Crystal record: Ge4Te4SSe3 (Cm)

Ge4Te4SSe3 was derived from Sn4S5Se3 (P3m1; itself made from SnS2 by substitution) by replacing 80% of the S by Te in an ordered pattern, then replacing Sn by Ge.

Structure relaxed by rVV10 in our DFT code.

Computing times, on virtual CPUs of a shared AMD EPYC server
Method | k-points | One run
rVV10 (our DFT code) | 4×4×5 | 84 s on 1 CPU
TM (VASP) | 4×4×5 | not given
HISS (our DFT code) | 2×2×3 | 68 s on 2 CPUs
HSE06 (our DFT code) | 2×2×3 | 59 s on 2 CPUs
One run is the wall time to compute the 12-atom cell from scratch, at fixed geometry with those k-points, plus any analysis of its bands, orbitals and charges, which differs between methods.

The formation energy's elemental references include the S8 molecule. The density of states is a broadened average over interpolated bands, and can be 20% or more from the value at the Fermi level itself. The geometry comes from the rVV10 functional, which tends to make lattice constants too large, by up to about 3%.

The crystal is monoclinic (Cm). Its primitive cell in POSCAR format:
Ge4Te4SSe3
1.0
8.8585 0.505 0.4059
-3.9919 6.9141 0
0.3137 0.1811 5.2794
Te S Se Ge
4 1 3 4
Direct
0.5097 0.9905 0.283
0.5097 0.5192 0.283
0.6155 0.3077 0.6054
0.9811 0.9905 0.3524
0.9908 0.4954 0.2696
0.7294 0.8647 0.7291
0.173 0.8304 0.725
0.173 0.3427 0.725
0.2501 0.625 0.0035
0.3273 0.1637 0.9747
0.8702 0.6878 0.0247
0.8702 0.1824 0.0247

Property | rVV10
Formation energy (eV/atom) | −0.062
Volume per atom (Å³) | 27.74
Density of states within 0.4 eV of E_F (states/eV per atom) | 0.43
Highest phonon at Γ (cm⁻¹) | 285

It has no band gap in rVV10, and the states at the Fermi level are mainly Te p and Se p. r2SCAN+rVV10 in our DFT code has no result, as it relaxes the parent to another structure.

At 0 K, rVV10 finds it unstable, with imaginary vibration at the zone centre (down to 28i cm⁻¹).